Relaxed structures: InGaNBi

Shear strain was applied to InGaNBi between [11-20] and [1-100]. The strain is the decrease of the right angle between them, in hundredths of a radian. Indices refer to the conventional cell of the ordered crystal (P3m1). Only the atoms relaxed in the strained cells.

InGaNBi (P3m1), +1.12% shear strain between [11-20] and [1-100], relaxed in rev-vdW-DF2 (VASP):
4
Lattice="1.7458 3.0044 0 1.7123 -2.9851 0 0 0 -8.9753" pbc="T T T"
Bi 0.011 0 -7.06
In 0.003 0 -4.102
N 1.728 1.008 -3.236
Ga 1.727 1.008 -1.308

InGaNBi (P3m1), +2.25% shear strain between [11-20] and [1-100], relaxed in rev-vdW-DF2 (VASP):
4
Lattice="1.7627 3.0142 0 1.6953 -2.9753 0 0 0 -8.9753" pbc="T T T"
Bi 0.024 -0.001 -7.06
In 0.006 0 -4.102
N 1.727 1.018 -3.236
Ga 1.724 1.019 -1.308

InGaNBi (P3m1), +3.38% shear strain between [11-20] and [1-100], relaxed in rev-vdW-DF2 (VASP):
4
Lattice="1.7796 3.024 0 1.6784 -2.9655 0 0 0 -8.9753" pbc="T T T"
Bi 0.037 -0.001 -7.06
In 0.01 -0.001 -4.103
N 1.726 1.027 -3.236
Ga 1.719 1.03 -1.308
